Relaxed structures: BaTi5O11

One point defect at a time was put into BaTi5O11: O vacancy (site 11 of 11); Ti vacancy (site 3 of 5); Ba vacancy. The perfect cell has 68 atoms. Its lattice was held, and the atoms relaxed.

A neutral Ba vacancy in BaTi5O11 (P21/c), 68-atom cell, spin-polarized, relaxed in HSE06 (doubtful):
67
Lattice="-7.5278 0 0.005 -1.1037 0 -7.5768 0 -14.0611 0" pbc="T T T"
O -6.95 -12.802 -7.337
Ti -6.7 -4.751 -7.194
Ti -5.378 -11.579 -7.02
O -5.463 -1.354 -7.027
O -7.036 -8.189 -6.905
O -5.478 -6.004 -6.843
O -3.895 -10.43 -6.614
O -3.693 -3.315 -6.619
Ti -1.917 -2.304 -6.401
O -2.28 -8.523 -6.347
O -8.152 -0.995 -6.31
Ti -7.985 -9.421 -6.028
O -7.765 -5.711 -5.892
Ba -2.399 -12.896 -5.71
O -6.56 -10.652 -5.699
O -6.337 -3.603 -5.697
Ti -6.634 -0.047 -5.719
Ti -6.276 -7.062 -5.594
O -5.131 -12.775 -5.497
Ti -4.855 -2.553 -5.213
Ti -3.49 -9.235 -4.976
O -4.863 -8.12 -5.027
O -3.132 -1.449 -5.004
O -1.435 -3.29 -4.759
O -1.727 -10.396 -4.727
O -7.446 -12.983 -4.547
O -5.875 -1.192 -4.498
O -7.56 -8.433 -4.424
Ti -7.672 -4.623 -4.366
Ti -6.16 -11.719 -4.129
O -6.044 -5.817 -4.005
O -4.385 -10.617 -3.822
O -4.287 -3.436 -3.711
O -2.661 -8.308 -3.511
Ti -2.389 -2.192 -3.43
Ti -1.092 -9.479 -3.246
O -1.122 -5.669 -3.159
O -2.753 -12.882 -3.089
O -1.173 -1.007 -2.954
O -6.928 -3.722 -2.851
O -7.143 -10.686 -2.812
Ti -5.183 -4.78 -2.696
O -5.506 -12.599 -2.542
O -3.879 -6.026 -2.413
Ti -3.736 -11.584 -2.322
Ti -2.248 -6.829 -2.176
O -3.499 -1.299 -2.079
Ba -5.627 -8.18 -2
O -2.304 -10.4 -1.873
O -2.03 -3.407 -1.896
Ba -6.244 -1.201 -1.863
Ti -2.113 -13.933 -1.667
O -0.79 -8.336 -1.707
Ti -0.539 -4.653 -1.413
O -0.496 -13.058 -1.255
O -6.357 -5.568 -1.226
Ti -6.694 -11.835 -1.143
O -4.728 -3.611 -0.971
O -4.95 -10.703 -0.947
O -3.168 -8.182 -0.855
O -1.61 -5.906 -0.732
Ti -3.152 -2.61 -0.662
O -3.223 -12.683 -0.627
Ti -1.656 -9.416 -0.326
O -1.809 -1.189 -0.164
O -0.058 -10.488 -0.028
O -7.48 -3.514 0.004
